Orthorhombic TiTaNbRu3 from first principles

The starting structure is that of TaRu (Pm-3m), with 1/3 of the Ta replaced by Nb and 1/3 of the Ta replaced by Ti in one ordered arrangement.

Method
We optimised the atoms and lattice with plane-wave r2SCAN in VASP, keeping the symmetry. We then ran LDA (GPAW) on the result. For comparison we relaxed it with PBEsol (VASP) and the machine-learned potential PET-OMAD-S.

Computing times, on virtual CPUs of a shared server
Method | k-points | One run
r2SCAN (VASP) | 12×9×9 | not given
r2SCAN (GPAW) | 12×9×9 | 8.4 min on 8 CPUs
PBEsol (VASP) | 12×9×9 | not given
LDA (GPAW) | 12×9×9 | 8.8 min on 2 CPUs
PET-OMAD-S | n/a | under 1 s on 1 CPU
One run is the wall time to compute the 6-atom cell from scratch, at fixed geometry with those k-points, plus any analysis of its bands, orbitals and charges, which differs between methods.

A machine-learned potential finds that this structure, once disturbed, distorts and gains at least 7 meV per atom. The density of states is a broadened average over interpolated bands, and can be 20% or more from the value at the Fermi level itself.

Structure
The crystal is orthorhombic (Amm2). Its primitive cell in extended XYZ format, in Å:
6
Lattice="0 3.063 0 6.7939 0 2.2106 6.7939 0 -2.2106" pbc="T T T"
Ti 2.261 1.532 0
Nb 6.76 1.532 0
Ru 0.14 0 0
Ru 9.07 0 0
Ru 4.378 0 0
Ta 11.36 1.532 0

Stability
At 0 K, PET-OMAD-S finds almost no stiffness against one strain.

Properties
Method | Formation energy (eV/atom) | Volume per atom (Å³) | Density of states at E_F (states/eV per atom)
r2SCAN | −0.484 | 15.33 | 0.72
PBEsol | −0.413 | 15.01 | 0.76
PET-OMAD-S | −0.406 | 15.03 | n/a
LDA | n/a | n/a | 0.79

It has no band gap in r2SCAN, and the states at the Fermi level are mainly Ru d and Nb d.